Relaxed structures: MgB4

In MgB4, one B atom in 32 (6-fold site) was replaced by Fe, Cu or Au. All runs used one cell of 40 atoms, in which the atoms and the lattice relaxed.

MgB4 (Pnma), relaxed in TM (VASP):
{"group": "Pnma", "cell": {"a": 5.376, "b": 4.368, "c": 7.433}, "sites": [["B", "4c", 0.0566, 0.25, 0.6456], ["B", "4c", 0.2212, 0.25, 0.8448], ["B", "8d", 0.134, 0.0579, 0.4365], ["Mg", "4c", 0.0538, 0.25, 0.1379]]}

MgB4 (Pnma), relaxed in HSE03 (our DFT code):
{"group": "Pnma", "cell": {"a": 5.452, "b": 4.374, "c": 7.415}, "sites": [["B", "4c", 0.0542, 0.25, 0.6469], ["B", "4c", 0.2229, 0.25, 0.8462], ["B", "8d", 0.1323, 0.0579, 0.4368], ["Mg", "4c", 0.0474, 0.25, 0.1378]]}

Fe substituting for B (6-fold site) in MgB4 (Pnma), 1 in 32, spin-polarized, relaxed in r2SCAN (our DFT code):
40
Lattice="-5.4894 4.4023 -0.0142 5.4894 4.4023 0.0142 -0.0184 -4.4023 -7.5243" pbc="T T T"
B 1.994 -1.934 -7.057
B -3.495 -0.267 -7.072
B 1.991 -0.244 -7.065
B 1.991 2.445 -7.065
Mg -0.294 -1.205 -6.523
Mg -0.294 3.406 -6.523
B -4.295 1.101 -6.375
B 1.193 1.101 -6.365
B 3.023 1.101 -6.415
Fe -2.254 1.101 -6.338
B 0.296 1.101 -4.852
B 3.949 1.101 -4.923
B 0.273 5.503 -4.866
Mg -3.038 3.25 -4.819
Mg 2.452 3.353 -4.805
B -1.528 1.101 -4.597
B -0.682 -0.276 -4.219
B -0.682 2.477 -4.219
B 4.753 2.452 -4.22
B -0.736 4.151 -4.234
B 0.767 0.247 -3.282
B -4.805 1.937 -3.287
B 0.767 1.954 -3.282
B 0.684 4.666 -3.273
Mg 3.007 1.101 -2.773
B -0.293 -1.094 -2.662
B -0.293 3.296 -2.662
Mg -2.615 1.101 -2.616
B -3.968 3.267 -2.625
B 1.522 3.336 -2.611
B -1.24 3.272 -1.208
B 4.25 3.331 -1.194
Mg 0.277 1.101 -1.05
B -3.047 3.253 -1.136
B 2.442 3.35 -1.122
Mg 0.176 5.503 -1.008
B -2.042 4.653 -0.6
B -2.042 6.352 -0.6
B -2.012 1.939 -0.479
B 3.478 4.664 -0.465

Fe substituting for B (6-fold site) in MgB4 (Pnma), 1 in 32, spin-polarized, relaxed in PBEsol (our DFT code):
40
Lattice="-5.4362 4.3999 -0.0184 5.4362 4.3999 0.0184 -0.0239 -4.3999 -7.5456" pbc="T T T"
B 1.965 -1.936 -7.078
B -3.471 -0.264 -7.096
B 1.965 -0.242 -7.08
B 1.965 2.442 -7.08
Mg -0.327 -1.2 -6.546
Mg -0.327 3.4 -6.546
B -4.254 1.1 -6.384
Fe -2.218 1.1 -6.367
B 1.178 1.1 -6.364
B 2.999 1.1 -6.44
B 3.915 1.1 -4.951
B 0.301 1.1 -4.852
B 0.286 5.5 -4.866
Mg -3.039 3.226 -4.837
Mg 2.397 3.374 -4.818
B -1.519 1.1 -4.627
B -0.676 -0.276 -4.235
B 4.705 2.449 -4.231
B -0.676 2.476 -4.235
B -0.731 4.151 -4.249
B 0.76 0.246 -3.29
B -4.763 1.936 -3.295
B 0.76 1.954 -3.29
B 0.674 4.663 -3.277
Mg 3.006 1.1 -2.786
B -0.305 -1.094 -2.682
B -0.305 3.294 -2.682
Mg -2.558 1.1 -2.623
B -3.933 3.266 -2.622
B 1.503 3.334 -2.603
B -1.234 3.272 -1.225
B 4.202 3.328 -1.207
B -3.033 3.251 -1.128
B 2.403 3.348 -1.11
Mg 0.312 1.1 -1.049
Mg 0.2 5.5 -1.002
B -2.028 4.65 -0.606
B -2.028 6.35 -0.606
B -1.992 1.94 -0.482
B 3.444 4.66 -0.464

Fe substituting for B (6-fold site) in MgB4 (Pnma), 1 in 32, spin-polarized, relaxed in r2SCAN+rVV10 (our DFT code):
40
Lattice="-5.4731 4.3993 -0.0123 5.4731 4.3993 0.0123 -0.0157 -4.3993 -7.524" pbc="T T T"
B 1.992 -1.934 -7.058
B -3.482 -0.266 -7.07
B 1.985 -0.244 -7.065
B 1.985 2.444 -7.065
Mg -0.293 -1.202 -6.523
Mg -0.293 3.401 -6.523
B -4.279 1.1 -6.37
B 1.187 1.1 -6.366
B 3.016 1.1 -6.416
Fe -2.236 1.1 -6.334
B 0.294 1.1 -4.854
B 3.935 1.1 -4.925
B 0.275 5.499 -4.865
Mg -3.035 3.246 -4.819
Mg 2.438 3.353 -4.807
B -1.53 1.1 -4.591
B -0.683 -0.276 -4.22
B -0.683 2.476 -4.22
B 4.736 2.45 -4.222
B -0.737 4.149 -4.234
B 0.767 0.247 -3.284
B -4.788 1.936 -3.286
B 0.767 1.953 -3.284
B 0.685 4.663 -3.273
Mg 3.004 1.1 -2.773
B -0.294 -1.093 -2.664
B -0.294 3.293 -2.664
Mg -2.6 1.1 -2.61
B -3.953 3.266 -2.624
B 1.52 3.333 -2.612
B -1.233 3.27 -1.208
B 4.24 3.329 -1.196
Mg 0.286 1.1 -1.05
B -3.04 3.252 -1.134
B 2.434 3.347 -1.122
Mg 0.183 5.499 -1.009
B -2.031 4.65 -0.598
B -2.031 6.348 -0.598
B -2.003 1.938 -0.477
B 3.471 4.661 -0.464

Fe substituting for B (6-fold site) in MgB4 (Pnma), 1 in 32, spin-polarized, relaxed in TM (VASP) (doubtful):
40
Lattice="-5.3283 4.3839 0.0032 5.3283 4.3839 -0.0032 0.0061 -4.3839 -7.5964" pbc="T T T"
B 1.999 -1.944 -7.115
B -3.329 -0.248 -7.112
B 1.954 -0.249 -7.127
B 1.954 2.441 -7.127
Mg -0.315 -1.228 -6.612
Mg -0.315 3.42 -6.612
B 2.983 1.096 -6.51
B -4.095 1.096 -6.375
Fe -2.001 1.096 -6.359
B 1.158 1.096 -6.42
B 3.842 1.096 -5.019
B 0.298 1.096 -4.905
Mg -3.011 3.174 -4.858
Mg 2.318 3.402 -4.861
B 0.322 5.48 -4.891
B -1.55 1.096 -4.563
B -0.675 -0.277 -4.295
B 4.605 2.435 -4.291
B -0.675 2.469 -4.295
B -0.724 4.14 -4.288
B 0.758 0.247 -3.338
B 0.758 1.945 -3.338
B 0.66 4.647 -3.288
B 0.66 6.313 -3.288
Mg 3.002 1.096 -2.819
B -0.326 -1.083 -2.725
B -0.326 3.275 -2.725
Mg -2.492 1.096 -2.572
B -3.851 3.261 -2.616
B 1.478 3.315 -2.619
B -1.204 3.256 -1.257
B 4.124 3.32 -1.26
Mg 0.401 1.096 -1.066
B -3 3.251 -1.111
B 2.328 3.325 -1.114
Mg 0.221 5.48 -0.997
B -1.963 4.632 -0.602
B -1.963 6.327 -0.602
B -1.944 1.935 -0.479
B 3.384 4.641 -0.482

Cu substituting for B (6-fold site) in MgB4 (Pnma), 1 in 32, relaxed in r2SCAN (our DFT code):
40
Lattice="-5.4872 4.4062 -0.0879 5.4872 4.4062 0.0879 -0.1183 -4.4062 -7.5672" pbc="T T T"
B -3.66 -0.301 -7.219
B 1.827 -1.902 -7.131
B 1.87 -0.239 -7.049
B 1.87 2.442 -7.049
Mg -0.405 -1.033 -6.501
B -4.402 1.102 -6.5
Mg -0.405 3.236 -6.501
Cu -2.288 1.102 -6.445
B 1.097 1.102 -6.356
B 2.945 1.102 -6.421
B 3.93 1.102 -4.926
Mg -3.05 3.136 -4.909
B 0.254 5.508 -4.903
B 0.276 1.102 -4.802
Mg 2.437 3.473 -4.821
B -1.52 1.102 -4.674
B -0.762 4.143 -4.264
B -0.712 -0.255 -4.16
B -0.712 2.459 -4.16
B 4.725 2.466 -4.176
B -4.822 1.938 -3.396
B 0.748 0.24 -3.253
B 0.748 1.963 -3.253
B 0.665 4.671 -3.308
Mg 2.951 1.102 -2.809
B -0.294 -1.117 -2.655
Mg -2.597 1.102 -2.68
B -3.983 3.249 -2.698
B -0.294 3.32 -2.655
B 1.504 3.36 -2.611
B -3.097 3.232 -1.186
B -1.264 3.305 -1.22
B 4.223 3.304 -1.132
B 2.39 3.377 -1.098
Mg 0.245 1.102 -1.046
Mg 0.125 5.508 -1.036
B -2.18 4.643 -0.705
B -2.18 6.372 -0.705
B -2.028 1.949 -0.509
B 3.46 4.66 -0.421

Cu substituting for B (6-fold site) in MgB4 (Pnma), 1 in 32, relaxed in PBEsol (our DFT code):
40
Lattice="-5.425 4.4057 -0.0884 5.425 4.4057 0.0884 -0.117 -4.4057 -7.6018" pbc="T T T"
B 1.806 -1.904 -7.157
B -3.619 -0.299 -7.246
B 1.85 -0.237 -7.074
B 1.85 2.44 -7.074
Mg -0.439 -1.053 -6.543
B -4.343 1.101 -6.509
Cu -2.226 1.101 -6.498
B 2.927 1.101 -6.459
Mg -0.439 3.256 -6.543
B 1.09 1.101 -6.363
B 3.895 1.101 -4.969
Mg -3.056 3.124 -4.929
B 0.27 5.507 -4.905
B 0.291 1.101 -4.81
Mg 2.369 3.485 -4.841
B -1.501 1.101 -4.71
B -0.753 4.144 -4.289
B -0.701 -0.256 -4.189
B -0.701 2.459 -4.189
B 4.672 2.465 -4.201
B -4.771 1.938 -3.403
B 0.741 0.239 -3.264
B 0.741 1.964 -3.264
B 0.654 4.671 -3.315
Mg 2.955 1.101 -2.832
B -0.31 -1.116 -2.684
Mg -2.528 1.101 -2.69
B -3.944 3.247 -2.693
B -0.31 3.319 -2.684
B 1.481 3.361 -2.605
B -3.081 3.224 -1.175
B -1.261 3.304 -1.245
B 4.164 3.304 -1.157
B 2.344 3.385 -1.087
Mg 0.295 1.101 -1.044
Mg 0.16 5.507 -1.022
B -2.168 4.646 -0.722
B -2.168 6.368 -0.722
B -2.001 1.95 -0.509
B 3.424 4.659 -0.421

Cu substituting for B (6-fold site) in MgB4 (Pnma), 1 in 32, relaxed in r2SCAN+rVV10 (our DFT code):
40
Lattice="-5.4714 4.4036 -0.0868 5.4714 4.4036 0.0868 -0.1164 -4.4036 -7.5677" pbc="T T T"
B -3.649 -0.301 -7.217
B 1.822 -1.901 -7.131
B 1.864 -0.239 -7.049
B 1.864 2.44 -7.049
Mg -0.41 -1.036 -6.502
B -4.388 1.101 -6.498
Mg -0.41 3.238 -6.502
Cu -2.276 1.101 -6.448
B 1.092 1.101 -6.355
B 2.939 1.101 -6.422
B 3.917 1.101 -4.929
Mg -3.047 3.134 -4.91
B 0.255 5.504 -4.902
B 0.277 1.101 -4.803
Mg 2.425 3.472 -4.823
B -1.519 1.101 -4.675
B -0.762 4.14 -4.265
B -0.712 -0.255 -4.161
B -0.712 2.457 -4.161
B 4.709 2.465 -4.178
B -4.807 1.937 -3.394
B 0.749 0.24 -3.255
B 0.749 1.962 -3.255
B 0.665 4.669 -3.307
Mg 2.95 1.101 -2.81
B -0.294 -1.116 -2.657
Mg -2.583 1.101 -2.678
B -3.969 3.247 -2.697
B -0.294 3.318 -2.657
B 1.503 3.358 -2.611
B -3.09 3.229 -1.184
B -1.258 3.303 -1.221
B 4.213 3.302 -1.134
B 2.382 3.376 -1.098
Mg 0.254 1.101 -1.046
Mg 0.132 5.504 -1.034
B -2.172 4.641 -0.706
B -2.172 6.368 -0.706
B -2.018 1.948 -0.507
B 3.453 4.658 -0.42

Cu substituting for B (6-fold site) in MgB4 (Pnma), 1 in 32, relaxed in TM (VASP):
40
Lattice="-5.3387 4.3951 -0.0828 5.3387 4.3951 0.0828 -0.1069 -4.3951 -7.6384" pbc="T T T"
B -3.547 -0.298 -7.263
B 1.791 -1.899 -7.18
B 1.824 -0.236 -7.104
B 1.824 2.434 -7.104
Mg -0.456 -1.082 -6.583
Mg -0.456 3.279 -6.583
B -4.254 1.099 -6.512
Cu -2.132 1.099 -6.549
B 2.906 1.099 -6.503
B 1.067 1.099 -6.387
B 3.835 1.099 -5.012
Mg -3.034 3.105 -4.946
Mg 2.305 3.488 -4.863
B 0.291 5.494 -4.915
B 0.302 1.099 -4.832
B -1.494 1.099 -4.729
B -0.746 4.133 -4.318
B -0.694 -0.256 -4.22
B -0.694 2.453 -4.22
B 4.592 2.46 -4.235
B -4.694 1.932 -3.403
B 0.74 0.239 -3.281
B 0.74 1.959 -3.281
B 0.645 4.661 -3.32
Mg 2.952 1.099 -2.853
B -0.326 -1.11 -2.71
Mg -2.454 1.099 -2.689
B -3.877 3.238 -2.69
B -0.326 3.308 -2.71
B 1.461 3.354 -2.607
B -1.241 3.295 -1.266
B -3.055 3.209 -1.164
B 4.098 3.297 -1.183
Mg 0.352 1.099 -1.052
B 2.283 3.384 -1.082
Mg 0.187 5.494 -1.015
B -2.137 4.636 -0.733
B -2.137 6.352 -0.733
B -1.957 1.945 -0.51
B 3.381 4.648 -0.427

Cu substituting for B (6-fold site) in MgB4 (Pnma), 1 in 32, relaxed in HSE03 (our DFT code):
40
Lattice="-5.4597 4.4017 -0.0934 5.4597 4.4017 0.0934 -0.1249 -4.4017 -7.585" pbc="T T T"
B -3.652 -0.302 -7.243
B 1.807 -1.899 -7.15
B 1.855 -0.236 -7.061
B 1.855 2.437 -7.061
Mg -0.425 -1.034 -6.521
B -4.382 1.1 -6.515
Cu -2.253 1.1 -6.466
Mg -0.425 3.235 -6.521
B 1.094 1.1 -6.356
B 2.934 1.1 -6.438
B 3.917 1.1 -4.946
Mg -3.06 3.122 -4.923
B 0.263 5.502 -4.907
B 0.283 1.1 -4.804
Mg 2.4 3.481 -4.829
B -1.51 1.1 -4.681
B -0.755 4.14 -4.279
B -0.706 -0.254 -4.171
B -0.706 2.455 -4.171
B 4.705 2.462 -4.186
B -4.804 1.937 -3.406
B 0.74 0.238 -3.256
B 0.74 1.963 -3.256
B 0.656 4.666 -3.313
Mg 2.954 1.1 -2.82
B -0.306 -1.119 -2.668
Mg -2.568 1.1 -2.687
B -3.972 3.244 -2.7
B -0.306 3.32 -2.668
B 1.488 3.358 -2.606
B -3.096 3.225 -1.187
B -1.269 3.308 -1.234
B 4.191 3.295 -1.141
B 2.363 3.378 -1.093
Mg 0.263 1.1 -1.047
Mg 0.139 5.502 -1.028
B -2.185 4.637 -0.715
B -2.185 6.367 -0.715
B -2.022 1.948 -0.513
B 3.438 4.655 -0.419

Cu substituting for B (6-fold site) in MgB4 (Pnma), 1 in 32, relaxed in HSE06 (VASP):
40
Lattice="-5.4591 4.3998 -0.0937 5.4591 4.3998 0.0937 -0.1256 -4.3998 -7.5732" pbc="T T T"
B -3.655 -0.302 -7.235
B 1.804 -1.898 -7.141
B 1.853 -0.236 -7.051
B 1.853 2.436 -7.051
Mg -0.423 -1.031 -6.509
B -4.386 1.1 -6.509
Cu -2.256 1.1 -6.452
Mg -0.423 3.231 -6.509
B 2.93 1.1 -6.426
B 1.091 1.1 -6.348
B 3.915 1.1 -4.936
Mg -3.056 3.121 -4.916
B 0.261 5.5 -4.901
B 0.28 1.1 -4.798
Mg 2.403 3.478 -4.822
B -1.512 1.1 -4.671
B -0.756 4.139 -4.271
B -0.707 -0.254 -4.162
B -0.707 2.454 -4.162
B 4.703 2.461 -4.177
B -4.802 1.936 -3.403
B 0.741 0.238 -3.253
B 0.741 1.962 -3.253
B 0.657 4.664 -3.309
Mg 2.951 1.1 -2.815
B -0.303 -1.119 -2.662
Mg -2.572 1.1 -2.682
B -3.968 3.243 -2.699
B -0.303 3.319 -2.662
B 1.491 3.357 -2.605
B -3.093 3.224 -1.187
B -1.266 3.307 -1.229
B 4.193 3.292 -1.135
B 2.366 3.376 -1.094
Mg 0.258 1.1 -1.048
Mg 0.137 5.5 -1.028
B -2.184 4.635 -0.713
B -2.184 6.365 -0.713
B -2.021 1.947 -0.51
B 3.438 4.652 -0.417

Au substituting for B (6-fold site) in MgB4 (Pnma), 1 in 32, relaxed in r2SCAN (our DFT code):
40
Lattice="-5.5445 4.4109 -0.1481 5.5445 4.4109 0.1481 -0.2043 -4.4109 -7.6533" pbc="T T T"
B -3.865 -0.323 -7.408
B 1.68 -1.883 -7.26
B 1.79 -0.23 -7.118
B 1.79 2.436 -7.118
B -4.587 1.103 -6.682
Mg -0.485 -1.031 -6.555
Mg -0.485 3.237 -6.555
Au -2.339 1.103 -6.467
B 2.91 1.103 -6.471
B 1.052 1.103 -6.384
Mg -3.137 3.258 -4.989
B 0.2 5.514 -4.975
B 3.935 1.103 -4.938
B 0.295 1.103 -4.791
Mg 2.407 3.358 -4.84
B -1.483 1.103 -4.621
B -0.78 -1.937 -4.313
B -0.78 4.143 -4.313
B -0.705 -0.263 -4.156
B -0.705 2.469 -4.156
B -4.894 1.936 -3.511
B 0.65 4.681 -3.363
B 0.748 0.234 -3.245
B 0.748 1.971 -3.245
Mg 2.946 1.103 -2.835
B -4.049 3.225 -2.771
B -0.302 -1.137 -2.675
Mg -2.682 1.103 -2.722
B -0.302 3.342 -2.675
B 1.496 3.392 -2.623
B -3.152 3.192 -1.253
B -1.307 3.33 -1.259
Mg 0.19 1.103 -1.07
B 4.237 3.287 -1.111
B 2.393 3.425 -1.105
Mg 0.078 5.514 -1.053
B -2.291 4.647 -0.825
B -2.291 6.38 -0.825
B -2.052 1.955 -0.543
B 3.492 4.661 -0.395

Au substituting for B (6-fold site) in MgB4 (Pnma), 1 in 32, relaxed in PBEsol (our DFT code):
40
Lattice="-5.4946 4.4073 -0.1426 5.4946 4.4073 0.1426 -0.1945 -4.4073 -7.6705" pbc="T T T"
B -3.826 -0.318 -7.417
B 1.669 -1.886 -7.275
B 1.788 -0.229 -7.133
B 1.788 2.432 -7.133
B -4.539 1.102 -6.677
Mg -0.501 -1.057 -6.579
Mg -0.501 3.261 -6.579
Au -2.291 1.102 -6.5
B 2.899 1.102 -6.489
B 1.056 1.102 -6.378
B 3.909 1.102 -4.971
Mg -3.144 3.249 -4.995
B 0.215 5.509 -4.971
Mg 2.351 3.362 -4.853
B 0.31 1.102 -4.793
B -1.468 1.102 -4.649
B -0.772 -1.938 -4.325
B -0.772 4.141 -4.325
B -0.693 -0.264 -4.176
B -0.693 2.468 -4.176
B -4.849 1.934 -3.509
B 0.646 4.677 -3.366
B 0.745 0.235 -3.248
B 0.745 1.968 -3.248
Mg 2.955 1.102 -2.853
B -4.012 3.22 -2.757
B -0.311 -1.135 -2.694
Mg -2.623 1.102 -2.725
B -0.311 3.339 -2.694
B 1.482 3.391 -2.615
B -1.301 3.325 -1.276
B -3.133 3.185 -1.239
Mg 0.233 1.102 -1.07
B 4.194 3.286 -1.133
B 2.361 3.426 -1.096
Mg 0.113 5.509 -1.037
B -2.274 4.649 -0.835
B -2.274 6.369 -0.835
B -2.025 1.953 -0.536
B 3.47 4.658 -0.394

Au substituting for B (6-fold site) in MgB4 (Pnma), 1 in 32, relaxed in r2SCAN+rVV10 (our DFT code):
40
Lattice="-5.5324 4.4074 -0.1458 5.5324 4.4074 0.1458 -0.2009 -4.4074 -7.6493" pbc="T T T"
B -3.857 -0.321 -7.403
B 1.675 -1.882 -7.257
B 1.788 -0.231 -7.116
B 1.788 2.434 -7.116
B -4.578 1.102 -6.678
Mg -0.488 -1.033 -6.553
Mg -0.488 3.236 -6.553
Au -2.333 1.102 -6.463
B 2.905 1.102 -6.466
B 1.049 1.102 -6.38
Mg -3.134 3.256 -4.985
B 0.202 5.509 -4.973
B 3.925 1.102 -4.938
B 0.297 1.102 -4.789
Mg 2.398 3.355 -4.839
B -1.482 1.102 -4.619
B -0.779 -1.936 -4.311
B -0.779 4.14 -4.311
B -0.704 -0.263 -4.155
B -0.704 2.467 -4.155
B -4.88 1.934 -3.508
B 0.652 4.677 -3.362
B 0.751 0.235 -3.244
B 0.751 1.969 -3.244
Mg 2.947 1.102 -2.834
B -4.035 3.222 -2.768
B -0.301 -1.136 -2.674
Mg -2.67 1.102 -2.718
B -0.301 3.339 -2.674
B 1.497 3.389 -2.622
B -3.144 3.189 -1.25
B -1.301 3.327 -1.258
Mg 0.195 1.102 -1.071
B 4.232 3.284 -1.112
B 2.388 3.422 -1.105
Mg 0.085 5.509 -1.05
B -2.281 4.645 -0.824
B -2.281 6.374 -0.824
B -2.043 1.953 -0.539
B 3.489 4.658 -0.393

Au substituting for B (6-fold site) in MgB4 (Pnma), 1 in 32, relaxed in TM (VASP):
40
Lattice="-5.4022 4.3994 -0.1416 5.4022 4.3994 0.1416 -0.1887 -4.3994 -7.7098" pbc="T T T"
B -3.754 -0.32 -7.441
B 1.649 -1.88 -7.299
B 1.753 -0.227 -7.157
B 1.753 2.426 -7.157
B -4.439 1.1 -6.684
Mg -0.517 -1.107 -6.624
Au -2.181 1.1 -6.579
Mg -0.517 3.307 -6.624
B 2.878 1.1 -6.533
B 1.024 1.1 -6.402
B 3.85 1.1 -5.019
Mg -3.11 3.204 -5.018
B 0.245 5.499 -4.98
Mg 2.292 3.395 -4.876
B 0.312 1.1 -4.812
B -1.47 1.1 -4.67
B -0.766 -1.933 -4.355
B -0.766 4.133 -4.355
B -0.694 -0.262 -4.204
B -0.694 2.462 -4.204
B -4.765 1.93 -3.517
B 0.637 4.669 -3.375
B 0.737 0.233 -3.265
B 0.737 1.967 -3.265
Mg 2.945 1.1 -2.884
B -3.943 3.213 -2.761
B -0.329 -1.134 -2.719
Mg -2.545 1.1 -2.715
B -0.329 3.333 -2.719
B 1.459 3.387 -2.62
B -1.284 3.322 -1.296
B -3.108 3.161 -1.231
B 4.118 3.277 -1.154
Mg 0.288 1.1 -1.077
B 2.294 3.438 -1.089
Mg 0.145 5.499 -1.023
B -2.264 4.64 -0.856
B -2.264 6.359 -0.856
B -1.978 1.953 -0.533
B 3.424 4.646 -0.392

Au substituting for B (6-fold site) in MgB4 (Pnma), 1 in 32, relaxed in HSE03 (our DFT code):
40
Lattice="-5.5157 4.4049 -0.1476 5.5157 4.4049 0.1476 -0.2023 -4.4049 -7.666" pbc="T T T"
B -3.845 -0.322 -7.419
B 1.671 -1.881 -7.272
B 1.785 -0.229 -7.128
B 1.785 2.431 -7.128
B -4.557 1.101 -6.685
Mg -0.496 -1.043 -6.569
Mg -0.496 3.245 -6.569
Au -2.31 1.101 -6.489
B 2.904 1.101 -6.484
B 1.055 1.101 -6.383
B 3.924 1.101 -4.957
Mg -3.141 3.248 -4.992
B 0.212 5.506 -4.977
B 0.302 1.101 -4.796
Mg 2.374 3.359 -4.844
B -1.472 1.101 -4.638
B -0.772 -1.937 -4.321
B -0.772 4.139 -4.321
B -0.698 -0.263 -4.167
B -0.698 2.465 -4.167
B -4.868 1.934 -3.514
B 0.647 4.674 -3.367
B 0.742 0.233 -3.248
B 0.742 1.969 -3.248
Mg 2.95 1.101 -2.846
B -4.033 3.22 -2.766
B -0.31 -1.137 -2.686
Mg -2.645 1.101 -2.73
B -0.31 3.34 -2.686
B 1.482 3.387 -2.618
B -1.309 3.329 -1.27
B -3.146 3.186 -1.248
Mg 0.208 1.101 -1.073
B 4.207 3.279 -1.123
B 2.37 3.421 -1.1
Mg 0.103 5.506 -1.043
B -2.288 4.642 -0.83
B -2.288 6.37 -0.83
B -2.043 1.953 -0.542
B 3.473 4.654 -0.394

Au substituting for B (6-fold site) in MgB4 (Pnma), 1 in 32, relaxed in HSE06 (VASP):
40
Lattice="-5.5138 4.4033 -0.147 5.5138 4.4033 0.147 -0.2017 -4.4033 -7.6547" pbc="T T T"
B -3.844 -0.322 -7.41
B 1.67 -1.88 -7.263
B 1.784 -0.228 -7.119
B 1.784 2.43 -7.119
B -4.559 1.101 -6.678
Mg -0.494 -1.038 -6.558
Mg -0.494 3.239 -6.558
Au -2.315 1.101 -6.476
B 2.9 1.101 -6.472
B 1.052 1.101 -6.377
Mg -3.135 3.247 -4.984
B 0.209 5.504 -4.972
B 3.921 1.101 -4.948
B 0.298 1.101 -4.791
Mg 2.379 3.358 -4.837
B -1.473 1.101 -4.629
B -0.773 -1.936 -4.314
B -0.773 4.138 -4.314
B -0.699 -0.263 -4.159
B -0.699 2.464 -4.159
B -4.865 1.933 -3.511
B 0.649 4.672 -3.364
B 0.743 0.233 -3.245
B 0.743 1.969 -3.245
Mg 2.947 1.101 -2.841
B -4.029 3.219 -2.764
B -0.306 -1.137 -2.68
Mg -2.647 1.101 -2.725
B -0.306 3.339 -2.68
B 1.485 3.386 -2.617
B -1.305 3.328 -1.265
B -3.142 3.186 -1.248
Mg 0.205 1.101 -1.073
B 4.209 3.277 -1.118
B 2.372 3.419 -1.101
Mg 0.101 5.504 -1.044
B -2.285 4.64 -0.827
B -2.285 6.368 -0.827
B -2.041 1.952 -0.539
B 3.473 4.653 -0.392
